Relaxed structures: HfTi2SnO8

In HfTi2SnO8, every Hf atom was replaced by Zr or Nb. Each began in the structure of HfTi2SnO8, and the atoms and the lattice relaxed within its symmetry.

HfTi2SnO8 (Imm2), relaxed in PBE (VASP):
{"group": "Imm2", "cell": {"a": 6.702, "b": 6.748, "c": 6.206}, "sites": [["Hf", "2a", 0, 0, 0.4989], ["O", "4c", 0.1921, 0, 0.7613], ["O", "4c", 0.1953, 0, 0.2363], ["O", "4d", 0, 0.3041, 0.9876], ["O", "4d", 0, 0.3066, 0.5135], ["Sn", "2b", 0, 0.5, 0.2513], ["Ti", "2a", 0, 0, 0.0024], ["Ti", "2b", 0, 0.5, 0.75]]}

HfTi2SnO8 (Imm2), relaxed in WC (SIESTA):
{"group": "Imm2", "cell": {"a": 6.635, "b": 6.685, "c": 6.193}, "sites": [["Hf", "2a", 0, 0, 0.4971], ["O", "4c", 0.1905, 0, 0.7616], ["O", "4c", 0.1956, 0, 0.2358], ["O", "4d", 0, 0.3027, 0.9859], ["O", "4d", 0, 0.3062, 0.5162], ["Sn", "2b", 0, 0.5, 0.2513], ["Ti", "2a", 0, 0, 0.0021], ["Ti", "2b", 0, 0.5, 0.7507]]}

ZrTi2SnO8 (Imm2), relaxed in WC (SIESTA):
{"group": "Imm2", "cell": {"a": 6.64, "b": 6.704, "c": 6.22}, "sites": [["O", "4c", 0.1909, 0, 0.764], ["O", "4c", 0.1963, 0, 0.2329], ["O", "4d", 0, 0.3034, 0.9863], ["O", "4d", 0, 0.3074, 0.5167], ["Sn", "2b", 0, 0.5, 0.2515], ["Ti", "2a", 0, 0, 0.0013], ["Ti", "2b", 0, 0.5, 0.7511], ["Zr", "2a", 0, 0, 0.4961]]}

NbTi2SnO8 (Imm2), spin-polarized, relaxed in WC (SIESTA):
{"group": "Imm2", "cell": {"a": 6.634, "b": 6.698, "c": 6.134}, "sites": [["Nb", "2a", 0, 0, 0.5045], ["O", "4c", 0.1999, 0.5, 0.9832], ["O", "4c", 0.2019, 0.5, 0.5162], ["O", "4d", 0, 0.1895, 0.2481], ["O", "4d", 0, 0.1953, 0.7525], ["Sn", "2b", 0, 0.5, 0.2503], ["Ti", "2a", 0, 0, 0.0012], ["Ti", "2b", 0, 0.5, 0.7438]]}
